Relaxed structures: NbCu2

Films of NbCu2 with (100) faces were cut to different thicknesses. Each has the bulk's composition, and bare surfaces. Indices refer to the conventional cell of the ordered crystal (I4/mmm). On the cubic axes of the simpler crystal in which Cu and Nb aren't told apart, (100) is of the type {110}. The in-plane lattice was held at the bulk's, and all atoms relaxed.

NbCu2 (I4/mmm), relaxed in r2SCAN+SOC:
{"group": "I4/mmm", "cell": {"a": 2.727, "c": 11.039}, "sites": [["Cu", "4e", 0, 0, 0.321], ["Nb", "2a", 0, 0, 0]]}

The (100) surface of NbCu2 (I4/mmm), 4.1 Å film, relaxed in r2SCAN:
9
Lattice="11.0397 0 0 0 2.7261 0 0 0 15.7063" pbc="T T F"
Cu 1.922 1.363 6.554
Nb 5.52 1.363 6.634
Cu 9.118 1.363 6.554
Nb 0 0 7.853
Cu 3.504 0 7.853
Cu 7.536 0 7.853
Nb 5.52 1.363 9.072
Cu 1.922 1.363 9.152
Cu 9.118 1.363 9.152

The (100) surface of NbCu2 (I4/mmm), 4.1 Å film, relaxed in PBEsol:
9
Lattice="11.0029 0 0 0 2.7062 0 0 0 15.7063" pbc="T T F"
Cu 1.906 1.353 6.559
Nb 5.501 1.353 6.639
Cu 9.097 1.353 6.559
Nb 0 0 7.853
Cu 3.498 0 7.853
Cu 7.505 0 7.853
Cu 1.906 1.353 9.148
Nb 5.501 1.353 9.067
Cu 9.097 1.353 9.148

The (100) surface of NbCu2 (I4/mmm), 4.1 Å film, relaxed in r2SCAN+SOC:
9
Lattice="11.0389 0 0 0 2.7265 0 0 0 15.7063" pbc="T T F"
Cu 1.922 1.363 6.553
Nb 5.519 1.363 6.632
Cu 9.117 1.363 6.553
Nb 0 0 7.853
Cu 3.504 0 7.853
Cu 7.535 0 7.853
Nb 5.519 1.363 9.074
Cu 1.922 1.363 9.153
Cu 9.117 1.363 9.153

The (100) surface of NbCu2 (I4/mmm), 5.4 Å film, relaxed in r2SCAN:
12
Lattice="11.0397 0 0 0 2.7261 0 0 0 17.0594" pbc="T T F"
Cu 1.99 1.363 6.563
Nb 5.52 1.363 6.646
Cu 9.05 1.363 6.563
Nb 0 0 7.808
Cu 3.541 0 7.824
Cu 7.498 0 7.824
Cu 1.978 1.363 9.235
Cu 9.061 1.363 9.235
Nb 5.52 1.363 9.252
Nb 0 0 10.413
Cu 3.53 0 10.496
Cu 7.51 0 10.496

The (100) surface of NbCu2 (I4/mmm), 5.4 Å film, relaxed in PBEsol:
12
Lattice="11.0029 0 0 0 2.7062 0 0 0 17.0594" pbc="T T F"
Cu 2.008 1.353 6.578
Cu 8.995 1.353 6.578
Nb 5.501 1.353 6.653
Nb 0 0 7.76
Cu 3.563 0 7.855
Cu 7.44 0 7.855
Cu 1.939 1.353 9.205
Cu 9.064 1.353 9.205
Nb 5.501 1.353 9.299
Nb 0 0 10.407
Cu 3.493 0 10.482
Cu 7.51 0 10.482

The (100) surface of NbCu2 (I4/mmm), 5.4 Å film, relaxed in r2SCAN+SOC:
12
Lattice="11.0389 0 0 0 2.7265 0 0 0 17.0594" pbc="T T F"
Cu 1.994 1.363 6.562
Nb 5.519 1.363 6.648
Cu 9.045 1.363 6.562
Nb 0 0 7.803
Cu 3.543 0 7.826
Cu 7.496 0 7.826
Cu 1.977 1.363 9.233
Cu 9.062 1.363 9.233
Nb 5.519 1.363 9.256
Nb 0 0 10.411
Cu 3.526 0 10.497
Cu 7.513 0 10.497

The (100) surface of NbCu2 (I4/mmm), 6.8 Å film, relaxed in r2SCAN:
15
Lattice="11.0397 0 0 0 2.7261 0 0 0 18.4125" pbc="T T F"
Cu 1.973 1.363 6.547
Cu 9.067 1.363 6.547
Nb 5.52 1.363 6.645
Nb 0 0 7.771
Cu 3.517 0 7.854
Cu 7.522 0 7.854
Cu 1.909 1.363 9.206
Nb 5.52 1.363 9.206
Cu 9.131 1.363 9.206
Nb 0 0 10.642
Cu 3.517 0 10.559
Cu 7.522 0 10.559
Nb 5.52 1.363 11.768
Cu 1.973 1.363 11.865
Cu 9.067 1.363 11.865

The (100) surface of NbCu2 (I4/mmm), 6.8 Å film, relaxed in PBEsol:
15
Lattice="11.0029 0 0 0 2.7062 0 0 0 18.4125" pbc="T T F"
Cu 1.965 1.353 6.562
Cu 9.038 1.353 6.562
Nb 5.501 1.353 6.66
Nb 0 0 7.775
Cu 3.513 0 7.867
Cu 7.49 0 7.867
Cu 1.889 1.353 9.206
Nb 5.501 1.353 9.206
Cu 9.114 1.353 9.206
Cu 3.513 0 10.545
Cu 7.49 0 10.545
Nb 0 0 10.638
Nb 5.501 1.353 11.753
Cu 1.965 1.353 11.851
Cu 9.038 1.353 11.851

The (100) surface of NbCu2 (I4/mmm), 6.8 Å film, relaxed in r2SCAN+SOC:
15
Lattice="11.0389 0 0 0 2.7265 0 0 0 18.4125" pbc="T T F"
Cu 1.974 1.363 6.546
Cu 9.064 1.363 6.546
Nb 5.519 1.363 6.643
Nb 0 0 7.769
Cu 3.517 0 7.854
Cu 7.522 0 7.854
Cu 1.906 1.363 9.206
Nb 5.519 1.363 9.206
Cu 9.133 1.363 9.206
Nb 0 0 10.644
Cu 3.517 0 10.558
Cu 7.522 0 10.558
Nb 5.519 1.363 11.769
Cu 1.974 1.363 11.866
Cu 9.064 1.363 11.866

The (100) surface of NbCu2 (I4/mmm), 8.1 Å film, relaxed in r2SCAN:
18
Lattice="11.0397 0 0 0 2.7261 0 0 0 19.7657" pbc="T T F"
Cu 1.949 1.363 6.557
Nb 5.52 1.363 6.629
Cu 9.09 1.363 6.557
Cu 3.531 0 7.813
Cu 7.509 0 7.813
Nb 0 0 7.855
Cu 1.979 1.363 9.219
Nb 5.52 1.363 9.214
Cu 9.06 1.363 9.219
Cu 3.54 0 10.547
Cu 7.499 0 10.547
Nb 0 0 10.552
Nb 5.52 1.363 11.911
Cu 1.989 1.363 11.953
Cu 9.051 1.363 11.953
Nb 0 0 13.137
Cu 3.571 0 13.208
Cu 7.469 0 13.208

The (100) surface of NbCu2 (I4/mmm), 8.1 Å film, relaxed in PBEsol:
18
Lattice="11.0029 0 0 0 2.7062 0 0 0 19.7657" pbc="T T F"
Cu 1.942 1.353 6.586
Cu 9.061 1.353 6.586
Nb 5.501 1.353 6.651
Cu 3.531 0 7.838
Cu 7.472 0 7.838
Nb 0 0 7.868
Cu 1.963 1.353 9.223
Nb 5.501 1.353 9.22
Cu 9.04 1.353 9.223
Nb 0 0 10.546
Cu 3.539 0 10.543
Cu 7.464 0 10.543
Cu 1.971 1.353 11.928
Nb 5.501 1.353 11.898
Cu 9.032 1.353 11.928
Nb 0 0 13.115
Cu 3.559 0 13.18
Cu 7.444 0 13.18

The (100) surface of NbCu2 (I4/mmm), 8.1 Å film, relaxed in r2SCAN+SOC:
18
Lattice="11.0389 0 0 0 2.7265 0 0 0 19.7657" pbc="T T F"
Cu 1.952 1.363 6.558
Nb 5.519 1.363 6.628
Cu 9.087 1.363 6.558
Cu 3.532 0 7.815
Cu 7.507 0 7.815
Nb 0 0 7.852
Cu 1.979 1.363 9.219
Nb 5.519 1.363 9.215
Cu 9.06 1.363 9.219
Cu 3.541 0 10.547
Cu 7.498 0 10.547
Nb 0 0 10.551
Nb 5.519 1.363 11.914
Cu 1.987 1.363 11.951
Cu 9.052 1.363 11.951
Nb 0 0 13.138
Cu 3.567 0 13.208
Cu 7.471 0 13.208
